Pb5C4Ge (Cm)

This crystal was derived from Si5C4Ge (Cm; itself made from SiC by substitution) by replacing Si by Pb.

How was it computed?
The geometry is from r2SCAN (500 eV cutoff) under symmetry constraints. Values from the hybrid HSE06 and the machine-learned potential PET-OMAD-S follow a separate relaxation.

Computing times, on virtual CPUs of a shared AMD EPYC server
Method | k-points | One run
r2SCAN | 10×10×10 | 3.4 min on 2 CPUs
r2SCAN+SOC | 10×10×10 | 3.3 min on 8 CPUs
HSE06 | 10×10×10 | 2 min on 16 CPUs
PET-OMAD-S | n/a | under 1 s on 1 CPU
One run is the wall time to compute the 10-atom cell from scratch, at fixed geometry with those k-points, plus any analysis of its bands, orbitals and charges, which differs between methods.

The formation energy's elemental references include diamond-cubic C. HSE06 tends to make a metal's bands too wide and its moments too large, so a GGA is often nearer to measurement. The density of states is a broadened average over interpolated bands, and can be 20% or more from the value at the Fermi level itself.

Where are the atoms?
data_Pb5C4Ge
_symmetry_space_group_name_H-M 'Cm'
_symmetry_Int_Tables_number 8
_cell_length_a 12.969
_cell_length_b 3.844
_cell_length_c 9.618
_cell_angle_alpha 90
_cell_angle_beta 119.04
_cell_angle_gamma 90
loop_
_atom_site_label
_atom_site_fract_x
_atom_site_fract_y
_atom_site_fract_z
C1 0.0059 0 0.0228
C2 0.5935 0 0.3945
C3 0.21 0 0.8077
C4 0.7909 0 0.1789
Pb1 0.774 0 0.4052
Pb2 0.4083 0 0.8859
Pb3 0.9933 0 0.2561
Pb4 0.6263 0 0.6556
Pb5 0.1932 0 0.0389
Ge1 0.4046 0 0.6045

What does the calculation predict?
Formation energy (eV/atom): r2SCAN gives 1.205, HSE06 gives 1.340, PET-OMAD-S gives 1.301
Volume per atom (Å³): r2SCAN gives 20.96, HSE06 gives 20.51, PET-OMAD-S gives 20.45
Bulk modulus (GPa): PET-OMAD-S gives 75
Density of states at E_F (states/eV per atom): r2SCAN gives 0.10, HSE06 gives 0.10
Highest phonon at Γ (cm⁻¹): r2SCAN gives 517, PET-OMAD-S gives 511

It has no band gap in r2SCAN. It has none in HSE06 either.

What is known of its stability?
At 0 K, r2SCAN finds no imaginary vibration at the zone centre. In r2SCAN it is unstable against its elements.